Relaxed structures: CsLi5Bi2

In CsLi5Bi2, every Cs atom was replaced by K or Rb. Each began in the structure of CsLi5Bi2, and the atoms and the lattice relaxed within its symmetry.

CsLi5Bi2 (P3m1), relaxed in HSE06 (our DFT code):
{"group": "P3m1", "cell": {"a": 4.841, "c": 11.253}, "sites": [["Bi", "1a", 0, 0, 0.6269], ["Bi", "1b", "1/3", "2/3", 0.2357], ["Cs", "1a", 0, 0, 0.003], ["Li", "1a", 0, 0, 0.3398], ["Li", "1b", "1/3", "2/3", 0.4759], ["Li", "1b", "1/3", "2/3", 0.7056], ["Li", "1c", "2/3", "1/3", 0.2644], ["Li", "1c", "2/3", "1/3", 0.6014]]}

CsLi5Bi2 (P3m1), relaxed in PBEsol+D3(BJ) (GPAW):
{"group": "P3m1", "cell": {"a": 4.721, "c": 10.688}, "sites": [["Bi", "1a", 0, 0, 0.6271], ["Bi", "1b", "1/3", "2/3", 0.2305], ["Cs", "1a", 0, 0, 0.9961], ["Li", "1a", 0, 0, 0.3439], ["Li", "1b", "1/3", "2/3", 0.4802], ["Li", "1b", "1/3", "2/3", 0.7172], ["Li", "1c", "2/3", "1/3", 0.2683], ["Li", "1c", "2/3", "1/3", 0.5896]]}

CsLi5Bi2 (P3m1), relaxed in SG4 (VASP):
{"group": "P3m1", "cell": {"a": 4.817, "c": 11.068}, "sites": [["Bi", "1a", 0, 0, 0.6258], ["Bi", "1b", "1/3", "2/3", 0.2326], ["Cs", "1a", 0, 0, 0.0012], ["Li", "1a", 0, 0, 0.3433], ["Li", "1b", "1/3", "2/3", 0.4774], ["Li", "1b", "1/3", "2/3", 0.7112], ["Li", "1c", "2/3", "1/3", 0.2692], ["Li", "1c", "2/3", "1/3", 0.5921]]}

CsLi5Bi2 (P3m1), relaxed in r2SCAN+D3(BJ) (GPAW):
{"group": "P3m1", "cell": {"a": 4.823, "c": 11.112}, "sites": [["Bi", "1a", 0, 0, 0.6276], ["Bi", "1b", "1/3", "2/3", 0.2345], ["Cs", "1a", 0, 0, 0.9993], ["Li", "1a", 0, 0, 0.3407], ["Li", "1b", "1/3", "2/3", 0.4769], ["Li", "1b", "1/3", "2/3", 0.7093], ["Li", "1c", "2/3", "1/3", 0.2621], ["Li", "1c", "2/3", "1/3", 0.6024]]}

CsLi5Bi2 (P3m1), relaxed in B1WC (VASP):
{"group": "P3m1", "cell": {"a": 4.809, "c": 11.086}, "sites": [["Bi", "1a", 0, 0, 0.6271], ["Bi", "1b", "1/3", "2/3", 0.2332], ["Cs", "1a", 0, 0, 0.002], ["Li", "1a", 0, 0, 0.3397], ["Li", "1b", "1/3", "2/3", 0.4768], ["Li", "1b", "1/3", "2/3", 0.71], ["Li", "1c", "2/3", "1/3", 0.2633], ["Li", "1c", "2/3", "1/3", 0.6008]]}

CsLi5Bi2 (P3m1), relaxed in optB88-vdW (SIESTA):
{"group": "P3m1", "cell": {"a": 4.889, "c": 11.123}, "sites": [["Bi", "1a", 0, 0, 0.6285], ["Bi", "1b", "1/3", "2/3", 0.229], ["Cs", "1a", 0, 0, 0.9969], ["Li", "1a", 0, 0, 0.3405], ["Li", "1b", "1/3", "2/3", 0.4752], ["Li", "1b", "1/3", "2/3", 0.7139], ["Li", "1c", "2/3", "1/3", 0.2613], ["Li", "1c", "2/3", "1/3", 0.6075]]}

KLi5Bi2 (P3m1), relaxed in PBEsol (our DFT code):
{"group": "P3m1", "cell": {"a": 4.807, "c": 10.196}, "sites": [["Bi", "1a", 0, 0, 0.6372], ["Bi", "1b", "1/3", "2/3", 0.2133], ["K", "1a", 0, 0, 0.9986], ["Li", "1a", 0, 0, 0.3345], ["Li", "1b", "1/3", "2/3", 0.48], ["Li", "1b", "1/3", "2/3", 0.7368], ["Li", "1c", "2/3", "1/3", 0.2445], ["Li", "1c", "2/3", "1/3", 0.6079]]}

KLi5Bi2 (P3m1), relaxed in r2SCAN (our DFT code):
{"group": "P3m1", "cell": {"a": 4.847, "c": 10.335}, "sites": [["Bi", "1a", 0, 0, 0.6387], ["Bi", "1b", "1/3", "2/3", 0.2146], ["K", "1a", 0, 0, 0.9998], ["Li", "1a", 0, 0, 0.3321], ["Li", "1b", "1/3", "2/3", 0.4784], ["Li", "1b", "1/3", "2/3", 0.7334], ["Li", "1c", "2/3", "1/3", 0.2391], ["Li", "1c", "2/3", "1/3", 0.6168]]}

KLi5Bi2 (P3m1), relaxed in PBEsol+D3(BJ) (GPAW):
{"group": "P3m1", "cell": {"a": 4.726, "c": 9.694}, "sites": [["Bi", "1a", 0, 0, 0.6375], ["Bi", "1b", "1/3", "2/3", 0.2059], ["K", "1a", 0, 0, 0.994], ["Li", "1a", 0, 0, 0.3334], ["Li", "1b", "1/3", "2/3", 0.4832], ["Li", "1b", "1/3", "2/3", 0.7505], ["Li", "1c", "2/3", "1/3", 0.244], ["Li", "1c", "2/3", "1/3", 0.6042]]}

KLi5Bi2 (P3m1), relaxed in SG4 (VASP):
{"group": "P3m1", "cell": {"a": 4.809, "c": 10.182}, "sites": [["Bi", "1a", 0, 0, 0.6365], ["Bi", "1b", "1/3", "2/3", 0.2132], ["K", "1a", 0, 0, 0.9979], ["Li", "1a", 0, 0, 0.3357], ["Li", "1b", "1/3", "2/3", 0.4807], ["Li", "1b", "1/3", "2/3", 0.7382], ["Li", "1c", "2/3", "1/3", 0.2487], ["Li", "1c", "2/3", "1/3", 0.6019]]}

KLi5Bi2 (P3m1), relaxed in r2SCAN+D3(BJ) (GPAW):
{"group": "P3m1", "cell": {"a": 4.811, "c": 10.087}, "sites": [["Bi", "1a", 0, 0, 0.6387], ["Bi", "1b", "1/3", "2/3", 0.2112], ["K", "1a", 0, 0, 0.9972], ["Li", "1a", 0, 0, 0.3329], ["Li", "1b", "1/3", "2/3", 0.48], ["Li", "1b", "1/3", "2/3", 0.7399], ["Li", "1c", "2/3", "1/3", 0.2382], ["Li", "1c", "2/3", "1/3", 0.6146]]}

RbLi5Bi2 (P3m1), relaxed in PBEsol (our DFT code):
{"group": "P3m1", "cell": {"a": 4.814, "c": 10.644}, "sites": [["Bi", "1a", 0, 0, 0.6326], ["Bi", "1b", "1/3", "2/3", 0.2242], ["Li", "1a", 0, 0, 0.3379], ["Li", "1b", "1/3", "2/3", 0.4785], ["Li", "1b", "1/3", "2/3", 0.7223], ["Li", "1c", "2/3", "1/3", 0.2553], ["Li", "1c", "2/3", "1/3", 0.6022], ["Rb", "1a", 0, 0, 0.9998]]}

RbLi5Bi2 (P3m1), relaxed in r2SCAN (our DFT code):
{"group": "P3m1", "cell": {"a": 4.856, "c": 10.808}, "sites": [["Bi", "1a", 0, 0, 0.6342], ["Bi", "1b", "1/3", "2/3", 0.2258], ["Li", "1a", 0, 0, 0.3347], ["Li", "1b", "1/3", "2/3", 0.4769], ["Li", "1b", "1/3", "2/3", 0.719], ["Li", "1c", "2/3", "1/3", 0.2503], ["Li", "1c", "2/3", "1/3", 0.6115], ["Rb", "1a", 0, 0, 0.0005]]}

RbLi5Bi2 (P3m1), relaxed in PBEsol+D3(BJ) (GPAW):
{"group": "P3m1", "cell": {"a": 4.724, "c": 10.231}, "sites": [["Bi", "1a", 0, 0, 0.6332], ["Bi", "1b", "1/3", "2/3", 0.2206], ["Li", "1a", 0, 0, 0.3394], ["Li", "1b", "1/3", "2/3", 0.4817], ["Li", "1b", "1/3", "2/3", 0.7308], ["Li", "1c", "2/3", "1/3", 0.257], ["Li", "1c", "2/3", "1/3", 0.595], ["Rb", "1a", 0, 0, 0.9951]]}

RbLi5Bi2 (P3m1), relaxed in SG4 (VASP):
{"group": "P3m1", "cell": {"a": 4.815, "c": 10.63}, "sites": [["Bi", "1a", 0, 0, 0.6321], ["Bi", "1b", "1/3", "2/3", 0.2241], ["Li", "1a", 0, 0, 0.3396], ["Li", "1b", "1/3", "2/3", 0.4791], ["Li", "1b", "1/3", "2/3", 0.7234], ["Li", "1c", "2/3", "1/3", 0.2589], ["Li", "1c", "2/3", "1/3", 0.5963], ["Rb", "1a", 0, 0, 0.9993]]}

RbLi5Bi2 (P3m1), relaxed in r2SCAN+D3(BJ) (GPAW):
{"group": "P3m1", "cell": {"a": 4.82, "c": 10.609}, "sites": [["Bi", "1a", 0, 0, 0.6342], ["Bi", "1b", "1/3", "2/3", 0.2242], ["Li", "1a", 0, 0, 0.3365], ["Li", "1b", "1/3", "2/3", 0.4783], ["Li", "1b", "1/3", "2/3", 0.7228], ["Li", "1c", "2/3", "1/3", 0.2506], ["Li", "1c", "2/3", "1/3", 0.608], ["Rb", "1a", 0, 0, 0.9984]]}

RbLi5Bi2 (P3m1), relaxed in B1WC (VASP):
{"group": "P3m1", "cell": {"a": 4.807, "c": 10.65}, "sites": [["Bi", "1a", 0, 0, 0.6334], ["Bi", "1b", "1/3", "2/3", 0.2248], ["Li", "1a", 0, 0, 0.3361], ["Li", "1b", "1/3", "2/3", 0.4784], ["Li", "1b", "1/3", "2/3", 0.722], ["Li", "1c", "2/3", "1/3", 0.2525], ["Li", "1c", "2/3", "1/3", 0.6049], ["Rb", "1a", 0, 0, 0.0006]]}

RbLi5Bi2 (P3m1), relaxed in optB88-vdW (SIESTA):
{"group": "P3m1", "cell": {"a": 4.887, "c": 10.678}, "sites": [["Bi", "1a", 0, 0, 0.6342], ["Bi", "1b", "1/3", "2/3", 0.2199], ["Li", "1a", 0, 0, 0.3362], ["Li", "1b", "1/3", "2/3", 0.4767], ["Li", "1b", "1/3", "2/3", 0.7265], ["Li", "1c", "2/3", "1/3", 0.2516], ["Li", "1c", "2/3", "1/3", 0.6116], ["Rb", "1a", 0, 0, 0.9961]]}
